Relaxed structures: K3Cu3As2

Biaxial strain was applied to K3Cu3As2 in the (0001) plane. Positive strain is tensile. The atoms and the rest of the lattice relaxed, so that the only stress is the imposed one.

K3Cu3As2 (R-3m), relaxed in PBE (VASP):
{"group": "R-3m", "cell": {"a": 5.839, "c": 20.679}, "sites": [["As", "6c", 0, 0, 0.253], ["Cu", "9e", 0, 0.5, 0], ["K", "3b", 0, 0, 0.5], ["K", "6c", 0, 0, 0.0894]]}

K3Cu3As2 (R-3m), -3% biaxial strain in the (0001) plane, relaxed in r2SCAN (VASP):
{"group": "R-3m", "cell": {"a": 5.571, "c": 21.0}, "sites": [["As", "6c", 0, 0, 0.2522], ["Cu", "9e", 0, 0.5, 0], ["K", "3b", 0, 0, 0.5], ["K", "6c", 0, 0, 0.0909]]}

K3Cu3As2 (R-3m), -3% biaxial strain in the (0001) plane, relaxed in PBE (VASP):
{"group": "R-3m", "cell": {"a": 5.664, "c": 21.151}, "sites": [["As", "6c", 0, 0, 0.2522], ["Cu", "9e", 0, 0.5, 0], ["K", "3b", 0, 0, 0.5], ["K", "6c", 0, 0, 0.0902]]}

K3Cu3As2 (R-3m), -3% biaxial strain in the (0001) plane, relaxed in LDA (CP2K):
{"group": "R-3m", "cell": {"a": 5.391, "c": 20.544}, "sites": [["As", "6c", 0, 0, 0.2489], ["Cu", "9e", 0, 0.5, 0], ["K", "3b", 0, 0, 0.5], ["K", "6c", 0, 0, 0.0905]]}

K3Cu3As2 (R-3m), -1.5% biaxial strain in the (0001) plane, relaxed in r2SCAN (VASP):
{"group": "R-3m", "cell": {"a": 5.658, "c": 20.763}, "sites": [["As", "6c", 0, 0, 0.2525], ["Cu", "9e", 0, 0.5, 0], ["K", "3b", 0, 0, 0.5], ["K", "6c", 0, 0, 0.0902]]}

K3Cu3As2 (R-3m), -1.5% biaxial strain in the (0001) plane, relaxed in PBE (VASP):
{"group": "R-3m", "cell": {"a": 5.751, "c": 20.91}, "sites": [["As", "6c", 0, 0, 0.2525], ["Cu", "9e", 0, 0.5, 0], ["K", "3b", 0, 0, 0.5], ["K", "6c", 0, 0, 0.0897]]}

K3Cu3As2 (R-3m), -1.5% biaxial strain in the (0001) plane, relaxed in LDA (CP2K):
{"group": "R-3m", "cell": {"a": 5.475, "c": 20.309}, "sites": [["As", "6c", 0, 0, 0.2491], ["Cu", "9e", 0, 0.5, 0], ["K", "3b", 0, 0, 0.5], ["K", "6c", 0, 0, 0.0897]]}

K3Cu3As2 (R-3m), +1.5% biaxial strain in the (0001) plane, relaxed in r2SCAN (VASP):
{"group": "R-3m", "cell": {"a": 5.83, "c": 20.312}, "sites": [["As", "6c", 0, 0, 0.2535], ["Cu", "9e", 0, 0.5, 0], ["K", "3b", 0, 0, 0.5], ["K", "6c", 0, 0, 0.0892]]}

K3Cu3As2 (R-3m), +1.5% biaxial strain in the (0001) plane, relaxed in PBE (VASP):
{"group": "R-3m", "cell": {"a": 5.926, "c": 20.456}, "sites": [["As", "6c", 0, 0, 0.2535], ["Cu", "9e", 0, 0.5, 0], ["K", "3b", 0, 0, 0.5], ["K", "6c", 0, 0, 0.0891]]}

K3Cu3As2 (R-3m), +1.5% biaxial strain in the (0001) plane, relaxed in LDA (CP2K):
{"group": "R-3m", "cell": {"a": 5.641, "c": 19.867}, "sites": [["As", "6c", 0, 0, 0.2499], ["Cu", "9e", 0, 0.5, 0], ["K", "3b", 0, 0, 0.5], ["K", "6c", 0, 0, 0.0885]]}

K3Cu3As2 (R-3m), +3% biaxial strain in the (0001) plane, relaxed in r2SCAN (VASP):
{"group": "R-3m", "cell": {"a": 5.916, "c": 20.086}, "sites": [["As", "6c", 0, 0, 0.254], ["Cu", "9e", 0, 0.5, 0], ["K", "3b", 0, 0, 0.5], ["K", "6c", 0, 0, 0.0887]]}

K3Cu3As2 (R-3m), +3% biaxial strain in the (0001) plane, relaxed in PBE (VASP):
{"group": "R-3m", "cell": {"a": 6.014, "c": 20.24}, "sites": [["As", "6c", 0, 0, 0.2542], ["Cu", "9e", 0, 0.5, 0], ["K", "3b", 0, 0, 0.5], ["K", "6c", 0, 0, 0.0889]]}

K3Cu3As2 (R-3m), +3% biaxial strain in the (0001) plane, relaxed in LDA (CP2K):
{"group": "R-3m", "cell": {"a": 5.725, "c": 19.664}, "sites": [["As", "6c", 0, 0, 0.2504], ["Cu", "9e", 0, 0.5, 0], ["K", "3b", 0, 0, 0.5], ["K", "6c", 0, 0, 0.088]]}

K3Cu3As2 (R-3m), +3% biaxial strain in the (0001) plane, other dimensions held, relaxed in r2SCAN (VASP):
{"group": "R-3m", "cell": {"a": 5.916, "c": 20.538}, "sites": [["As", "6c", 0, 0, 0.2552], ["Cu", "9e", 0, 0.5, 0], ["K", "3b", 0, 0, 0.5], ["K", "6c", 0, 0, 0.0892]]}

K3Cu3As2 (R-3m), +3% biaxial strain in the (0001) plane, other dimensions held, relaxed in PBE (VASP):
{"group": "R-3m", "cell": {"a": 6.014, "c": 20.679}, "sites": [["As", "6c", 0, 0, 0.2553], ["Cu", "9e", 0, 0.5, 0], ["K", "3b", 0, 0, 0.5], ["K", "6c", 0, 0, 0.089]]}

K3Cu3As2 (R-3m), +3% biaxial strain in the (0001) plane, other dimensions held, relaxed in LDA (CP2K):
{"group": "R-3m", "cell": {"a": 5.725, "c": 20.086}, "sites": [["As", "6c", 0, 0, 0.2515], ["Cu", "9e", 0, 0.5, 0], ["K", "3b", 0, 0, 0.5], ["K", "6c", 0, 0, 0.0886]]}
